Relaxed structures from a DFT study of P on Si's site in ZrSiO4 (I41/amd)

They can include metastable forms and reference structures, such as a clean host or a free molecule. Learned potentials proposed many of the starting structures, and made any amorphous part.

A periodic cell (O64PSi15Zr16, net moment 1 μB), relaxed in DD-RSH-CAM:
96
Lattice="6.6226 -6.6226 5.988 6.6226 6.6226 5.988 -6.6226 -6.6226 5.988" pbc="T T T"
O -1.228 -1.66 2.716
O 1.229 -1.66 2.716
Zr 3.362 1.651 3.726
Si 0 -1.652 3.757
O 3.32 -2.873 4.168
O 3.316 -0.439 4.167
O 0 -2.859 4.84
O 0 -0.424 4.821
Zr 0 -4.968 5.243
Si 3.314 -1.656 5.234
O 4.511 1.649 5.65
O 2.097 1.656 5.632
O -4.538 -4.968 5.672
O -2.11 -4.971 5.657
O 2.111 -4.971 5.657
O 4.538 -4.968 5.672
O 2.103 -1.654 6.309
O 4.522 -1.661 6.317
Si -3.316 -4.969 6.733
Si 3.317 -4.969 6.733
Zr 0 -1.661 6.736
Zr 6.623 -1.616 6.743
Si 3.301 1.653 6.724
Zr 6.623 4.946 6.755
O 6.623 2.779 7.139
O 0 -6.17 7.16
O 6.623 -6.067 7.248
O 0.001 -3.757 7.164
O 6.623 0.405 7.176
O 6.623 -3.75 7.271
O -3.3 -6.167 7.821
O 3.301 -6.166 7.821
O -3.307 -3.76 7.81
O 3.307 -3.76 7.81
O 3.302 0.445 7.8
O 3.292 2.851 7.809
Zr -3.327 -8.286 8.217
Zr 3.328 -8.286 8.218
Si 0 -4.965 8.234
P 6.623 -4.93 8.24
Zr 3.31 -1.653 8.229
Si 6.623 1.627 8.242
O -1.207 -1.647 8.647
O 1.208 -1.647 8.647
O -1.21 -8.287 8.669
O 1.21 -8.287 8.669
O 5.416 -1.651 8.654
O 7.83 -1.651 8.654
O 5.457 -4.941 9.23
O 7.789 -4.941 9.23
O -1.208 -4.968 9.309
O 1.209 -4.968 9.309
O 5.415 1.639 9.319
O 7.831 1.639 9.319
Si 0 -8.285 9.745
Zr 3.262 -4.971 9.714
Si 6.623 -1.659 9.734
Si 0 -1.649 9.73
Zr 3.317 1.656 9.727
Zr 9.929 1.656 9.727
O 3.334 -2.869 10.139
O 9.912 -2.87 10.139
O 3.327 -0.45 10.141
O 9.919 -0.45 10.141
O 3.303 -9.496 10.156
O 3.307 -7.062 10.155
O 0 -9.495 10.835
O 0 -7.068 10.815
O 0 -2.88 10.766
O 6.623 -2.887 10.788
O 6.623 -0.45 10.807
O 0 -0.42 10.783
Zr 0 -11.608 11.191
Si 3.31 -8.279 11.222
Si 3.349 -1.66 11.224
Si 9.898 -1.66 11.224
Zr 6.623 -4.964 11.27
Zr 0 -4.941 11.25
O 2.112 -4.973 11.638
O 4.526 -4.967 11.62
O 2.102 -8.283 12.305
O 4.52 -8.276 12.297
O 2.188 -1.66 12.322
O 4.573 -1.66 12.284
O 8.673 -1.66 12.284
O 11.058 -1.66 12.322
Si 3.322 -4.97 12.712
Zr 6.623 -1.648 12.743
O 6.623 -6.169 13.147
O 6.623 -3.768 13.141
O 3.321 -6.178 13.788
O 3.331 -3.772 13.798
Zr 3.314 -8.276 14.217
Si 6.623 -4.966 14.225
O 5.417 -4.962 15.3
O 7.829 -4.962 15.3

A periodic cell (O64PSi15Zr16, charge -1), relaxed in DD-RSH-CAM:
96
Lattice="6.6226 -6.6226 5.988 6.6226 6.6226 5.988 -6.6226 -6.6226 5.988" pbc="T T T"
O 1.221 -1.652 2.667
O -1.191 -1.649 2.652
Si 0.007 -1.658 3.738
Zr 3.388 1.656 3.786
O 3.318 -2.864 4.182
O 3.334 -0.449 4.186
O -0.017 -2.873 4.812
O 0.026 -0.468 4.818
Zr -0.098 -4.967 5.281
Si 3.323 -1.66 5.255
O -4.527 -4.966 5.439
O 2.105 1.656 5.61
O -2.201 -4.966 5.698
O 2.093 -4.966 5.68
O 4.522 -4.966 5.652
O 4.529 1.656 5.676
O 2.111 -1.663 6.323
O 4.539 -1.666 6.322
Si 3.32 -4.966 6.747
Zr 6.636 -1.65 6.746
Zr 0.004 -1.643 6.724
Si 3.279 1.656 6.718
Zr 6.636 4.962 6.745
Si -3.519 -4.966 6.786
O 6.775 -6.139 7.142
O 6.775 -3.794 7.142
O -0.021 -6.175 7.164
O -0.021 -3.757 7.164
O 6.618 0.443 7.175
O 6.618 2.87 7.175
P 7.63 -4.966 7.74
O -3.185 -6.212 7.839
O 3.323 -6.187 7.803
O -3.185 -3.721 7.839
O 3.323 -3.745 7.802
O 3.293 0.442 7.79
O 3.293 2.871 7.79
Zr -3.288 -8.265 8.249
Zr 3.318 -8.26 8.24
Si 0.004 -4.966 8.242
Zr 3.317 -1.673 8.241
Si 6.607 1.656 8.248
O 5.431 -1.661 8.64
O -1.201 -8.28 8.66
O 1.212 -8.277 8.654
O -1.201 -1.652 8.66
O 1.212 -1.655 8.654
O 7.844 -1.658 8.655
O -1.189 -4.966 9.343
O 1.198 -4.966 9.316
O 7.828 -4.966 9.276
O 5.394 1.656 9.317
O 7.797 1.656 9.338
O 5.314 -4.966 9.51
Si 0.007 -8.272 9.728
Si 0.007 -1.661 9.728
Si 6.63 -1.652 9.725
Zr 3.301 1.656 9.714
Zr 3.411 -4.966 9.766
Zr 9.873 1.656 9.762
O 3.336 -9.475 10.13
O 3.336 -0.457 10.13
O 3.297 -7.079 10.163
O 3.297 -2.854 10.163
O 9.956 -2.86 10.175
O 9.941 -0.446 10.17
O -0.015 -9.486 10.792
O 0.011 -7.077 10.82
O 0.011 -2.855 10.82
O 6.648 -2.842 10.806
O -0.015 -0.446 10.792
O 6.606 -0.438 10.799
Zr -0.044 -11.589 11.086
Zr 6.488 -4.967 11.105
Si 3.321 -8.287 11.228
Zr 0.025 -4.965 11.22
Si 3.321 -1.646 11.227
Si 9.946 -1.649 11.244
O 2.057 -4.966 11.694
O 4.476 -4.967 11.779
O 2.109 -8.313 12.302
O 4.526 -8.254 12.304
O 4.526 -1.679 12.303
O 2.109 -1.62 12.302
O 8.734 -1.647 12.311
O 11.162 -1.643 12.309
Zr 6.627 -1.666 12.712
Si 3.242 -4.966 12.785
O 6.578 -6.194 13.117
O 6.578 -3.738 13.116
O 3.236 -6.18 13.848
O 3.236 -3.753 13.848
Si 6.571 -4.966 14.148
Zr 3.336 -8.291 14.237
O 7.777 -4.966 15.217
O 5.372 -4.966 15.252

A periodic cell (O64PSi15Zr16, net moment 1 μB), relaxed in DD-RSH-CAM:
96
Lattice="6.6226 -6.6226 5.988 6.6226 6.6226 5.988 -6.6226 -6.6226 5.988" pbc="T T T"
O -1.208 -1.663 2.668
O 1.208 -1.663 2.667
Si 0 -1.653 3.746
Zr 3.362 1.657 3.725
O 3.294 -2.863 4.153
O 3.29 -0.443 4.152
O 0 -2.863 4.818
O 0 -0.426 4.802
Zr 0.001 -4.965 5.244
Si 3.271 -1.654 5.237
O 2.097 1.654 5.631
O 4.511 1.661 5.65
O -4.538 -4.968 5.671
O -2.11 -4.966 5.658
O 2.11 -4.966 5.658
O 4.539 -4.968 5.672
O 2.047 -1.653 6.298
O 4.433 -1.653 6.333
Si -3.316 -4.967 6.733
Si 3.317 -4.967 6.734
Si 3.301 1.657 6.724
Zr 6.623 4.926 6.746
Zr 0.001 -1.665 6.753
Zr 6.623 -1.637 6.754
O 6.623 0.532 7.14
O 0 -6.178 7.165
O 0 -3.765 7.161
O 6.623 2.908 7.175
O 6.623 -6.185 7.269
O 6.623 -3.867 7.25
O -3.306 -6.176 7.81
O 3.307 -6.177 7.81
O -3.3 -3.77 7.821
O 3.3 -3.769 7.821
O 3.292 0.459 7.81
O 3.303 2.865 7.8
Zr -3.311 -8.281 8.231
Zr 3.312 -8.281 8.23
Si 0 -4.97 8.234
P 6.623 -5.007 8.239
Zr 3.326 -1.651 8.215
Si 6.623 1.687 8.241
O -1.209 -8.291 8.646
O 1.21 -8.291 8.646
O 5.392 -1.651 8.709
O 7.854 -1.651 8.708
O -1.208 -1.648 8.669
O 1.209 -1.648 8.669
O 5.457 -4.995 9.229
O 7.79 -4.995 9.228
O -1.209 -4.967 9.309
O 1.209 -4.968 9.309
O 5.416 1.672 9.319
O 7.83 1.671 9.319
Si 0 -8.287 9.728
Zr 3.262 -4.965 9.712
Si 0 -1.651 9.745
Si 6.623 -1.662 9.747
Zr 3.318 1.654 9.727
Zr 9.928 1.654 9.729
O 3.329 -9.485 10.141
O 3.334 -7.066 10.14
O 3.308 -2.874 10.155
O 9.938 -2.874 10.155
O 3.305 -0.44 10.155
O 9.941 -0.44 10.155
O 0 -9.518 10.779
O 0 -7.053 10.761
O 0 -2.867 10.816
O 6.623 -2.89 10.811
O 6.623 -0.454 10.83
O 0 -0.441 10.835
Zr 0 -11.574 11.193
Si 3.352 -8.276 11.225
Si 3.31 -1.656 11.222
Si 9.936 -1.656 11.222
Zr 0 -4.994 11.251
Zr 6.623 -4.974 11.268
O 2.113 -4.962 11.637
O 4.526 -4.968 11.619
O 2.19 -8.275 12.322
O 4.576 -8.276 12.286
O 2.102 -1.654 12.304
O 4.52 -1.659 12.299
O 8.726 -1.659 12.299
O 11.144 -1.654 12.304
Si 3.322 -4.966 12.712
Zr 6.623 -1.652 12.727
O 6.623 -6.168 13.142
O 6.623 -3.767 13.146
O 3.331 -6.164 13.798
O 3.32 -3.758 13.788
Zr 3.297 -8.274 14.204
Si 6.623 -4.969 14.225
O 5.417 -4.972 15.3
O 7.829 -4.972 15.3

A periodic cell (O64PSi15Zr16, charge -2, net moment 1 μB), relaxed in DD-RSH-CAM:
96
Lattice="6.6226 -6.6226 5.988 6.6226 6.6226 5.988 -6.6226 -6.6226 5.988" pbc="T T T"
O 1.226 -1.655 2.672
O -1.19 -1.64 2.652
Si 0.009 -1.655 3.737
Zr 3.392 1.659 3.782
O 3.305 -2.86 4.177
O 3.311 -0.448 4.174
O -0.017 -2.871 4.807
O 0.027 -0.461 4.81
Zr -0.099 -4.956 5.282
Si 3.283 -1.654 5.254
O -4.524 -4.967 5.442
O 2.099 1.659 5.611
O -2.199 -4.969 5.701
O 2.092 -4.966 5.682
O 4.517 -4.97 5.651
O 4.516 1.668 5.669
O 2.057 -1.663 6.303
O 4.45 -1.641 6.339
Si 3.319 -4.964 6.748
Zr 6.642 -1.661 6.746
Zr 0.005 -1.641 6.734
Si 3.273 1.661 6.718
Zr 6.639 4.959 6.736
Si -3.517 -4.979 6.791
O 6.765 -3.89 7.124
O -0.02 -6.175 7.171
O 6.801 -6.203 7.15
O -0.021 -3.762 7.166
O 6.587 0.531 7.16
O 6.621 2.922 7.195
P 7.638 -5.012 7.735
O -3.163 -6.226 7.835
O 3.325 -6.187 7.801
O 3.313 -3.751 7.807
O 3.277 0.456 7.797
O 3.292 2.879 7.784
O -3.178 -3.741 7.851
Zr -3.292 -8.265 8.246
Zr 3.326 -8.259 8.239
Si 0.006 -4.965 8.25
Zr 3.336 -1.668 8.223
Si 6.599 1.694 8.251
O -1.203 -8.284 8.643
O 1.218 -8.277 8.638
O -1.205 -1.655 8.662
O 1.213 -1.655 8.657
O 5.404 -1.653 8.699
O 7.864 -1.658 8.706
O -1.188 -4.964 9.347
O 1.207 -4.965 9.311
O 7.835 -4.988 9.272
O 5.391 1.681 9.332
O 7.793 1.671 9.343
O 5.306 -4.963 9.524
Si 0.009 -8.272 9.713
Si 0.006 -1.662 9.727
Si 6.629 -1.648 9.739
Zr 3.297 1.655 9.713
Zr 3.405 -4.963 9.772
Zr 9.872 1.655 9.759
O 3.358 -9.476 10.117
O 3.331 -0.451 10.137
O 3.311 -7.082 10.158
O 3.292 -2.861 10.166
O 9.957 -2.864 10.178
O 9.944 -0.438 10.174
O -0.014 -9.51 10.739
O 0.011 -7.057 10.766
O 0.011 -2.857 10.82
O 6.652 -2.842 10.821
O -0.017 -0.444 10.788
O 6.608 -0.431 10.819
Zr -0.042 -11.572 11.093
Zr 6.488 -4.971 11.108
Si 3.361 -8.293 11.225
Zr 0.025 -4.99 11.241
Si 3.321 -1.648 11.221
Si 9.947 -1.647 11.238
O 2.065 -4.96 11.692
O 4.479 -4.968 11.784
O 2.201 -8.345 12.321
O 4.58 -8.256 12.285
O 4.529 -1.683 12.294
O 2.114 -1.623 12.301
O 8.736 -1.643 12.305
O 11.161 -1.64 12.307
Zr 6.628 -1.667 12.713
Si 3.243 -4.968 12.787
O 6.577 -6.191 13.119
O 6.578 -3.735 13.123
O 3.237 -3.751 13.846
O 3.24 -6.178 13.851
Zr 3.318 -8.3 14.217
Si 6.569 -4.966 14.153
O 5.366 -4.965 15.25
O 7.778 -4.966 15.216
